Relaxed structures: ScIrFeB2

In ScIrFeB2, every Sc atom was replaced by Y, La, Lu or Hf. Each began in the structure of ScIrFeB2, and the atoms and the lattice relaxed within its symmetry.

ScIrFeB2 (I-4m2), spin-polarized, relaxed in LDA (our DFT code) (doubtful):
{"group": "I-4m2", "cell": {"a": 3.569, "c": 8.519}, "sites": [["B", "4e", 0, 0, 0.3868], ["Fe", "2d", 0, 0.5, 0.75], ["Ir", "2c", 0, 0.5, 0.25], ["Sc", "2a", 0, 0, 0]]}

ScIrFeB2 (I-4m2), spin-polarized, relaxed in HISS (our DFT code):
{"group": "I-4m2", "cell": {"a": 3.548, "c": 9.116}, "sites": [["B", "4e", 0, 0, 0.4003], ["Fe", "2d", 0, 0.5, 0.75], ["Ir", "2c", 0, 0.5, 0.25], ["Sc", "2a", 0, 0, 0]]}

YIrFeB2 (I-4m2), relaxed in PBEsol (VASP):
{"group": "I-4m2", "cell": {"a": 3.72, "c": 9.296}, "sites": [["B", "4e", 0, 0, 0.3495], ["Fe", "2d", 0, 0.5, 0.75], ["Ir", "2c", 0, 0.5, 0.25], ["Y", "2a", 0, 0, 0]]}

YIrFeB2 (I-4m2), relaxed in LDA (our DFT code):
{"group": "I-4m2", "cell": {"a": 3.692, "c": 9.228}, "sites": [["B", "4e", 0, 0, 0.3487], ["Fe", "2d", 0, 0.5, 0.75], ["Ir", "2c", 0, 0.5, 0.25], ["Y", "2a", 0, 0, 0]]}

YIrFeB2 (I-4m2), relaxed in r2SCAN+rVV10 (our DFT code):
{"group": "I-4m2", "cell": {"a": 3.749, "c": 9.371}, "sites": [["B", "4e", 0, 0, 0.3425], ["Fe", "2d", 0, 0.5, 0.75], ["Ir", "2c", 0, 0.5, 0.25], ["Y", "2a", 0, 0, 0]]}

YIrFeB2 (I-4m2), relaxed in HSE06 (our DFT code):
{"group": "I-4m2", "cell": {"a": 3.788, "c": 9.314}, "sites": [["B", "4e", 0, 0, 0.3328], ["Fe", "2d", 0, 0.5, 0.75], ["Ir", "2c", 0, 0.5, 0.25], ["Y", "2a", 0, 0, 0]]}

YIrFeB2 (I-4m2), relaxed in HISS (our DFT code):
{"group": "I-4m2", "cell": {"a": 3.803, "c": 9.263}, "sites": [["B", "4e", 0, 0, 0.328], ["Fe", "2d", 0, 0.5, 0.75], ["Ir", "2c", 0, 0.5, 0.25], ["Y", "2a", 0, 0, 0]]}

LaIrFeB2 (I-4m2), relaxed in PBEsol (VASP):
{"group": "I-4m2", "cell": {"a": 3.786, "c": 10.024}, "sites": [["B", "4e", 0, 0, 0.332], ["Fe", "2d", 0, 0.5, 0.75], ["Ir", "2c", 0, 0.5, 0.25], ["La", "2a", 0, 0, 0]]}

LaIrFeB2 (I-4m2), relaxed in LDA (our DFT code):
{"group": "I-4m2", "cell": {"a": 3.755, "c": 9.97}, "sites": [["B", "4e", 0, 0, 0.3314], ["Fe", "2d", 0, 0.5, 0.75], ["Ir", "2c", 0, 0.5, 0.25], ["La", "2a", 0, 0, 0]]}

LaIrFeB2 (I-4m2), relaxed in r2SCAN+rVV10 (our DFT code):
{"group": "I-4m2", "cell": {"a": 3.802, "c": 10.124}, "sites": [["B", "4e", 0, 0, 0.3286], ["Fe", "2d", 0, 0.5, 0.75], ["Ir", "2c", 0, 0.5, 0.25], ["La", "2a", 0, 0, 0]]}

LaIrFeB2 (I-4m2), relaxed in HSE06 (our DFT code):
{"group": "I-4m2", "cell": {"a": 3.833, "c": 10.027}, "sites": [["B", "4e", 0, 0, 0.3223], ["Fe", "2d", 0, 0.5, 0.75], ["Ir", "2c", 0, 0.5, 0.25], ["La", "2a", 0, 0, 0]]}

LaIrFeB2 (I-4m2), relaxed in HISS (our DFT code):
{"group": "I-4m2", "cell": {"a": 3.844, "c": 9.983}, "sites": [["B", "4e", 0, 0, 0.3186], ["Fe", "2d", 0, 0.5, 0.75], ["Ir", "2c", 0, 0.5, 0.25], ["La", "2a", 0, 0, 0]]}

LuIrFeB2 (I-4m2), relaxed in PBEsol (VASP):
{"group": "I-4m2", "cell": {"a": 3.651, "c": 8.928}, "sites": [["B", "4e", 0, 0, 0.3728], ["Fe", "2d", 0, 0.5, 0.75], ["Ir", "2c", 0, 0.5, 0.25], ["Lu", "2a", 0, 0, 0]]}

LuIrFeB2 (I-4m2), relaxed in LDA (our DFT code):
{"group": "I-4m2", "cell": {"a": 3.617, "c": 8.82}, "sites": [["B", "4e", 0, 0, 0.3749], ["Fe", "2d", 0, 0.5, 0.75], ["Ir", "2c", 0, 0.5, 0.25], ["Lu", "2a", 0, 0, 0]]}

LuIrFeB2 (I-4m2), relaxed in r2SCAN+rVV10 (our DFT code):
{"group": "I-4m2", "cell": {"a": 3.692, "c": 9.015}, "sites": [["B", "4e", 0, 0, 0.3591], ["Fe", "2d", 0, 0.5, 0.75], ["Ir", "2c", 0, 0.5, 0.25], ["Lu", "2a", 0, 0, 0]]}

LuIrFeB2 (I-4m2), relaxed in HSE06 (our DFT code):
{"group": "I-4m2", "cell": {"a": 3.77, "c": 9.077}, "sites": [["B", "4e", 0, 0, 0.3379], ["Fe", "2d", 0, 0.5, 0.75], ["Ir", "2c", 0, 0.5, 0.25], ["Lu", "2a", 0, 0, 0]]}

LuIrFeB2 (I-4m2), relaxed in HISS (our DFT code):
{"group": "I-4m2", "cell": {"a": 3.787, "c": 9.029}, "sites": [["B", "4e", 0, 0, 0.3321], ["Fe", "2d", 0, 0.5, 0.75], ["Ir", "2c", 0, 0.5, 0.25], ["Lu", "2a", 0, 0, 0]]}

HfIrFeB2 (I-4m2), relaxed in PBEsol (VASP):
{"group": "I-4m2", "cell": {"a": 3.577, "c": 8.66}, "sites": [["B", "4e", 0, 0, 0.391], ["Fe", "2d", 0, 0.5, 0.75], ["Hf", "2a", 0, 0, 0], ["Ir", "2c", 0, 0.5, 0.25]]}

HfIrFeB2 (I-4m2), relaxed in LDA (our DFT code):
{"group": "I-4m2", "cell": {"a": 3.552, "c": 8.602}, "sites": [["B", "4e", 0, 0, 0.3907], ["Fe", "2d", 0, 0.5, 0.75], ["Hf", "2a", 0, 0, 0], ["Ir", "2c", 0, 0.5, 0.25]]}

HfIrFeB2 (I-4m2), relaxed in r2SCAN+rVV10 (our DFT code):
{"group": "I-4m2", "cell": {"a": 3.595, "c": 8.642}, "sites": [["B", "4e", 0, 0, 0.3893], ["Fe", "2d", 0, 0.5, 0.75], ["Hf", "2a", 0, 0, 0], ["Ir", "2c", 0, 0.5, 0.25]]}

HfIrFeB2 (I-4m2), relaxed in HSE06 (our DFT code):
{"group": "I-4m2", "cell": {"a": 3.659, "c": 8.453}, "sites": [["B", "4e", 0, 0, 0.3772], ["Fe", "2d", 0, 0.5, 0.75], ["Hf", "2a", 0, 0, 0], ["Ir", "2c", 0, 0.5, 0.25]]}

HfIrFeB2 (I-4m2), relaxed in HISS (our DFT code):
{"group": "I-4m2", "cell": {"a": 3.673, "c": 8.395}, "sites": [["B", "4e", 0, 0, 0.3703], ["Fe", "2d", 0, 0.5, 0.75], ["Hf", "2a", 0, 0, 0], ["Ir", "2c", 0, 0.5, 0.25]]}

LaIrFeB2 (I-4m2), held on the lattice of ScIrFeB2, relaxed in r2SCAN (our DFT code):
{"group": "I-4m2", "cell": {"a": 3.563, "c": 9.031}, "sites": [["B", "4e", 0, 0, 0.3613], ["Fe", "2d", 0, 0.5, 0.75], ["Ir", "2c", 0, 0.5, 0.25], ["La", "2a", 0, 0, 0]]}

LaIrFeB2 (I-4m2), held on the lattice of ScIrFeB2, relaxed in PBEsol (VASP):
{"group": "I-4m2", "cell": {"a": 3.585, "c": 8.688}, "sites": [["B", "4e", 0, 0, 0.3767], ["Fe", "2d", 0, 0.5, 0.75], ["Ir", "2c", 0, 0.5, 0.25], ["La", "2a", 0, 0, 0]]}

LaIrFeB2 (I-4m2), held on the lattice of ScIrFeB2, relaxed in LDA (our DFT code):
{"group": "I-4m2", "cell": {"a": 3.569, "c": 8.519}, "sites": [["B", "4e", 0, 0, 0.378], ["Fe", "2d", 0, 0.5, 0.75], ["Ir", "2c", 0, 0.5, 0.25], ["La", "2a", 0, 0, 0]]}

LaIrFeB2 (I-4m2), held on the lattice of ScIrFeB2, relaxed in r2SCAN+rVV10 (our DFT code):
{"group": "I-4m2", "cell": {"a": 3.555, "c": 9.013}, "sites": [["B", "4e", 0, 0, 0.3631], ["Fe", "2d", 0, 0.5, 0.75], ["Ir", "2c", 0, 0.5, 0.25], ["La", "2a", 0, 0, 0]]}

LaIrFeB2 (I-4m2), held on the lattice of ScIrFeB2, relaxed in HSE06 (our DFT code):
{"group": "I-4m2", "cell": {"a": 3.556, "c": 9.119}, "sites": [["B", "4e", 0, 0, 0.3511], ["Fe", "2d", 0, 0.5, 0.75], ["Ir", "2c", 0, 0.5, 0.25], ["La", "2a", 0, 0, 0]]}

LaIrFeB2 (I-4m2), held on the lattice of ScIrFeB2, relaxed in HISS (our DFT code):
{"group": "I-4m2", "cell": {"a": 3.548, "c": 9.115}, "sites": [["B", "4e", 0, 0, 0.3473], ["Fe", "2d", 0, 0.5, 0.75], ["Ir", "2c", 0, 0.5, 0.25], ["La", "2a", 0, 0, 0]]}
